Computed properties of KLi3Br4 (Pm-3m)

This crystal was modelled from LiBr (Fm-3m) by replacing 25% of the Li by K in an ordered pattern.

Method
The geometry is from PBEsol (Quantum ESPRESSO, 45 Ry cutoff) under symmetry constraints. Single-point runs followed with the hybrid PBE0@PBE (GPAW). Values from r2SCAN (VASP) follow a separate relaxation.

Computing times, on virtual CPUs of a shared server
Method | k-points | One run
PBEsol (Quantum ESPRESSO) | 5×5×5 | 2.1 min on 1 CPU
r2SCAN (VASP) | 5×5×5 | not given
PBE0@PBE (GPAW) | 3×3×3 | not given
One run is the wall time to compute the 8-atom cell from scratch, at fixed geometry with those k-points, plus any analysis of its bands, orbitals and charges, which differs between methods.

A machine-learned potential finds that this structure, once disturbed, distorts and gains at least 105 meV per atom. The formation energy's elemental references include the Br2 molecule.

Properties
Property | PBEsol | PBE0@PBE | r2SCAN
Band gap (eV) | 4.12 | 6.13 | 5.04
Formation energy (eV/atom) | −1.602 | n/a | −1.775
Volume per atom (Å³) | 24.89 | n/a | 25.67
Bulk modulus (GPa) | 23 | n/a | n/a
Harmonic-mean electron mass (m_e) | 0.360 | n/a | 0.391
Harmonic-mean hole mass (m_e) | 0.92 | n/a | 1.03

In PBEsol the gap is direct in this ordered cell; the valence edge is mainly Br p; the conduction edge is mainly Li s and Br s.

Stability
At 0 K, PBEsol finds it unstable, with imaginary vibration at the zone centre (down to 76i cm⁻¹).

Structure
data_KLi3Br4
_symmetry_space_group_name_H-M 'Pm-3m'
_symmetry_Int_Tables_number 221
_cell_length_a 5.839
_cell_length_b 5.839
_cell_length_c 5.839
_cell_angle_alpha 90
_cell_angle_beta 90
_cell_angle_gamma 90
loop_
_atom_site_label
_atom_site_fract_x
_atom_site_fract_y
_atom_site_fract_z
K1 0 0 0
Li1 0 0.5 0.5
Br1 0.5 0.5 0.5
Br2 0 0 0.5

K has 6 Br at 2.92 Å; Li has 6 Br at 2.92 Å.